Relaxed structures: Ti3CrN4

In Ti3CrN4, every Ti atom was replaced by Nb or Hf. Each began in the structure of Ti3CrN4, and the atoms and the lattice relaxed within its symmetry.

Hf3CrN4 (C2/m), held on the lattice of Ti3CrN4, spin-polarized, relaxed in PBEsol:
{"group": "C2/m", "cell": {"a": 9.703, "b": 2.964, "c": 5.1, "beta": 100.05}, "sites": [["Cr", "2b", 0, 0.5, 0], ["Hf", "2c", 0, 0, 0.5], ["Hf", "4i", 0.2489, 0, 0.2435], ["N", "4i", 0.1163, 0, 0.8824], ["N", "4i", 0.1236, 0.5, 0.3662]]}
